Tetragonal KIn2TaSe4 from first principles

This crystal was built from KTl2TaSe4 (I-42m) by replacing Tl by In.

Structure relaxed by r2SCAN in our DFT code. Also run on that structure: the hybrid HSE06 (our DFT code). Relaxed separately: PBEsol (our DFT code) and r2SCAN+D3(BJ) (our DFT code).

Computing times, on virtual CPUs of a shared AMD EPYC server
Method | k-points | One run
r2SCAN (our DFT code) | 4×4×4 | 42 s on 1 CPU
PBEsol (our DFT code) | 4×4×4 | 22 s on 1 CPU
r2SCAN+D3(BJ) (our DFT code) | 4×4×4 | 30 s on 1 CPU
HSE06 (our DFT code) | 3×3×3 | 75 s on 1 CPU
DD-r2SCANH (VASP) | 3×3×3 | not given
One run is the wall time to compute the 8-atom cell from scratch, at fixed geometry with those k-points, plus any analysis of its bands, orbitals and charges, which differs between methods. One run of DD-r2SCANH (VASP) leaves out the run for its permittivity.

data_KIn2TaSe4
_symmetry_space_group_name_H-M 'I-42m'
_symmetry_Int_Tables_number 121
_cell_length_a 7.859
_cell_length_b 7.859
_cell_length_c 8.053
_cell_angle_alpha 90
_cell_angle_beta 90
_cell_angle_gamma 90
loop_
_atom_site_label
_atom_site_fract_x
_atom_site_fract_y
_atom_site_fract_z
K1 0 0 0
Se1 0.1819 0.1819 0.339
Ta1 0 0 0.5
In1 0 0.5 0

At 0 K, r2SCAN finds no imaginary vibration at the zone centre.

Property | r2SCAN | HSE06 | PBEsol | r2SCAN+D3(BJ)
Band gap (eV) | 1.97 | 2.33 | 1.49 | 1.85
Formation energy (eV/atom) | −0.830 | n/a | −0.641 | −0.810
Volume per atom (Å³) | 31.08 | n/a | 29.34 | 29.98
Mean static permittivity | n/a | n/a | 22.3 | 24.7
Bulk modulus (GPa) | n/a | n/a | 21 | n/a
Harmonic-mean electron mass (m_e) | 1.065 | n/a | 0.970 | 0.997
Harmonic-mean hole mass (m_e) | 0.52 | n/a | 0.45 | 0.49
Long-wavelength refractive index | 2.61 | n/a | 2.86 | 2.68
Shear modulus (GPa) | n/a | n/a | 7 | n/a
Debye temperature from elasticity (K) | n/a | n/a | 124 | n/a

In r2SCAN the gap is indirect; the valence edge is mainly Se p and In s; the conduction edge is mainly In p and Ta d.